Crystal record: TlInB2O6 (R-3)

TlInB2O6 was derived from InBO3 (R-3c) by replacing 50% of the In by Tl in an ordered pattern.

Structure relaxed by r2SCAN in the program VASP. Also run on that structure: the hybrid PBE0@PBE (GPAW). Relaxed separately: PBEsol (Quantum ESPRESSO).

Computing times, on virtual CPUs of a shared Intel Xeon server
Method | k-points | One run
r2SCAN (VASP) | 6×6×6 | not given
r2SCAN (GPAW) | 6×6×6 | 5.1 min on 8 CPUs
PBEsol (Quantum ESPRESSO) | 6×6×6 | not given
mBJ (VASP) | 6×6×6 | not given
PBE0@PBE (GPAW) | 4×4×4 | 6 min on 4 CPUs
One run is the wall time to compute the 10-atom cell from scratch, at fixed geometry with those k-points, plus any analysis of its bands, orbitals and charges, which differs between methods.

Spin-orbit coupling is left out of the properties listed below, though the crystal holds Tl.

The crystal is trigonal (R-3). Its primitive cell in POSCAR format:
TlInB2O6
1.0
1.4196 5.2695 -2.4588
-2.8392 5.2695 0
1.4196 5.2695 2.4588
B O Tl In
2 6 1 1
Direct
0.748 0.748 0.748
0.252 0.252 0.252
0.978 0.5382 0.2397
0.2397 0.978 0.5382
0.5382 0.2397 0.978
0.022 0.4618 0.7603
0.7603 0.022 0.4618
0.4618 0.7603 0.022
0.5 0.5 0.5
0 0 0

Tl has 6 O at 2.27 Å; In has 6 O at 2.17 Å; B has 3 O at 1.38 Å.

Band gap (eV): r2SCAN gives 2.12, PBE0@PBE gives 3.93, PBEsol gives 1.62
Formation energy (eV/atom): r2SCAN gives −2.025, PBEsol gives −1.846
Volume per atom (Å³): r2SCAN gives 11.04, PBEsol gives 11.00
Harmonic-mean electron mass (m_e): r2SCAN gives 0.462, PBEsol gives 0.440
Harmonic-mean hole mass (m_e): r2SCAN gives 1.49, PBEsol gives 1.48

In r2SCAN the gap is indirect; the valence edge is mainly O p; the conduction edge is mainly Tl s and O s.

At 0 K, the machine-learned potential MACE-MPA-0 finds no imaginary vibration in a supercell of 80 atoms.